Relaxed structures from a DFT study of Ge (Fd-3m) with Te on 1.56% of the Ge sites (6.8×10²⁰ cm⁻³); periodic array of neutral dopants, at the undoped r2SCAN lattice

They can include metastable forms, forms that only their symmetry keeps from distorting, and reference structures, such as a clean host or a free molecule. Many lattices were held, and may come from another functional.

A doped cell (63 Ge and 1 Te atoms), relaxed in r2SCAN on the undoped crystal's lattice:
64
Lattice="11.353 0 0 0 11.353 0 0 0 11.353" pbc="T T T"
Ge 0.747 0.732 0.747
Ge 6.349 0.687 0.747
Ge 3.549 3.551 0.713
Ge 9.247 3.585 0.747
Ge 0.713 6.388 0.713
Ge 6.382 6.384 0.713
Ge 3.546 9.221 0.713
Ge 9.202 9.187 0.747
Ge 4.954 2.135 2.142
Ge 10.644 2.129 2.142
Ge 2.129 4.967 2.129
Ge 7.799 4.98 2.142
Ge 4.966 7.805 2.129
Ge 10.65 7.792 2.142
Ge 2.142 10.637 2.142
Ge 7.805 10.643 2.142
Ge 3.548 0.71 3.548
Ge 9.224 0.71 3.548
Ge 0.713 3.551 3.549
Ge 6.382 3.551 3.546
Ge 3.548 6.386 3.548
Ge 9.224 6.386 3.548
Ge 0.713 9.221 3.546
Ge 6.382 9.221 3.549
Ge 2.142 2.135 4.954
Ge 7.805 2.129 4.954
Ge 4.966 4.967 4.966
Ge 10.65 4.98 4.954
Ge 2.129 7.805 4.966
Ge 7.799 7.792 4.954
Ge 4.954 10.637 4.954
Ge 10.644 10.643 4.954
Ge 0.747 0.687 6.349
Ge 6.349 0.732 6.349
Ge 9.202 3.585 6.349
Ge 9.247 9.187 6.349
Ge 3.546 3.551 6.382
Ge 0.713 6.384 6.382
Ge 6.382 6.388 6.382
Ge 3.549 9.221 6.382
Ge 10.798 2.284 7.65
Ge 7.65 10.488 7.65
Ge 4.954 2.129 7.805
Ge 2.142 4.98 7.799
Ge 7.805 4.98 7.805
Ge 4.954 7.792 7.799
Ge 10.644 7.792 7.805
Ge 2.142 10.643 7.805
Ge 3.548 0.71 9.224
Te 9.224 0.71 9.224
Ge 0.747 3.585 9.247
Ge 6.349 3.585 9.202
Ge 3.548 6.386 9.224
Ge 9.224 6.386 9.224
Ge 0.747 9.187 9.202
Ge 6.349 9.187 9.247
Ge 2.142 2.129 10.644
Ge 4.954 4.98 10.65
Ge 10.644 4.98 10.644
Ge 2.142 7.792 10.65
Ge 7.805 7.792 10.644
Ge 4.954 10.643 10.644
Ge 7.65 2.284 10.798
Ge 10.798 10.488 10.798
